Relaxed structures: Cr4CP3

Hydrostatic pressure was applied to Cr4CP3. The atoms and the lattice relaxed at each pressure.

Cr4CP3 (C2), at 4 GPa, relaxed in r2SCAN (VASP):
{"group": "C2", "cell": {"a": 8.1, "b": 7.693, "c": 5.838, "beta": 110.73}, "sites": [["C", "4c", 0.2278, 0.7832, 0.3548], ["Cr", "2a", 0, 0.7443, 0], ["Cr", "2b", 0, 0.7447, 0.5], ["Cr", "4c", 0.0012, 0.2426, 0.25], ["Cr", "4c", 0.248, 0.5248, 0.3819], ["Cr", "4c", 0.2493, 0.4954, 0.8571], ["P", "2a", 0, 0.4652, 0], ["P", "2b", 0, 0.4577, 0.5], ["P", "4c", 0.0046, 0.9631, 0.2575], ["P", "4c", 0.2479, 0.2849, 0.1314]]}

Cr4CP3 (C2), at 4 GPa, relaxed in PBEsol (VASP):
{"group": "C2", "cell": {"a": 8.034, "b": 7.749, "c": 5.754, "beta": 110.71}, "sites": [["C", "4c", 0.243, 0.7756, 0.3349], ["Cr", "2a", 0, 0.7436, 0], ["Cr", "2b", 0, 0.7445, 0.5], ["Cr", "4c", 0.0022, 0.2437, 0.7457], ["Cr", "4c", 0.2487, 0.5313, 0.3763], ["Cr", "4c", 0.2498, 0.9937, 0.1415], ["P", "2a", 0, 0.4651, 0], ["P", "2b", 0, 0.4627, 0.5], ["P", "4c", 0.006, 0.9642, 0.2596], ["P", "4c", 0.2488, 0.2836, 0.1364]]}

Cr4CP3 (C2), at 8 GPa, relaxed in r2SCAN (VASP):
{"group": "C2", "cell": {"a": 8.037, "b": 7.669, "c": 5.801, "beta": 110.96}, "sites": [["C", "4c", 0.2414, 0.7842, 0.367], ["Cr", "2a", 0, 0.7434, 0], ["Cr", "2b", 0, 0.7442, 0.5], ["Cr", "4c", 0.0019, 0.2429, 0.2544], ["Cr", "4c", 0.2488, 0.4968, 0.858], ["Cr", "4c", 0.2496, 0.5222, 0.3834], ["P", "2a", 0, 0.4644, 0], ["P", "2b", 0, 0.4602, 0.5], ["P", "4c", 0.0047, 0.9627, 0.2561], ["P", "4c", 0.2491, 0.2851, 0.1309]]}

Cr4CP3 (C2), at 8 GPa, relaxed in PBEsol (VASP):
{"group": "C2", "cell": {"a": 7.984, "b": 7.669, "c": 5.73, "beta": 110.89}, "sites": [["C", "4c", 0.2428, 0.7836, 0.3628], ["Cr", "2a", 0, 0.7426, 0], ["Cr", "2b", 0, 0.744, 0.5], ["Cr", "4c", 0.0013, 0.2427, 0.2567], ["Cr", "4c", 0.2493, 0.5249, 0.3815], ["Cr", "4c", 0.2494, 0.496, 0.8593], ["P", "2a", 0, 0.4645, 0], ["P", "2b", 0, 0.4618, 0.5], ["P", "4c", 0.0045, 0.9632, 0.2562], ["P", "4c", 0.2487, 0.2832, 0.1315]]}

Cr4CP3 (C2), at 12 GPa, relaxed in r2SCAN (VASP):
{"group": "C2", "cell": {"a": 7.983, "b": 7.648, "c": 5.766, "beta": 111.02}, "sites": [["C", "4c", 0.2434, 0.7847, 0.3697], ["Cr", "2a", 0, 0.7429, 0], ["Cr", "2b", 0, 0.7438, 0.5], ["Cr", "4c", 0.0019, 0.2426, 0.2553], ["Cr", "4c", 0.2489, 0.4976, 0.8586], ["Cr", "4c", 0.2498, 0.5217, 0.3836], ["P", "2a", 0, 0.4642, 0], ["P", "2b", 0, 0.4605, 0.5], ["P", "4c", 0.0043, 0.9626, 0.2556], ["P", "4c", 0.2492, 0.285, 0.1304]]}

Cr4CP3 (C2), at 12 GPa, relaxed in PBEsol (VASP):
{"group": "C2", "cell": {"a": 7.935, "b": 7.644, "c": 5.698, "beta": 110.95}, "sites": [["C", "4c", 0.2444, 0.7846, 0.3672], ["Cr", "2a", 0, 0.7422, 0], ["Cr", "2b", 0, 0.7436, 0.5], ["Cr", "4c", 0.0016, 0.2424, 0.2575], ["Cr", "4c", 0.2493, 0.4968, 0.8599], ["Cr", "4c", 0.2495, 0.5239, 0.3819], ["P", "2a", 0, 0.4643, 0], ["P", "2b", 0, 0.462, 0.5], ["P", "4c", 0.0042, 0.9631, 0.2556], ["P", "4c", 0.2488, 0.2831, 0.1308]]}
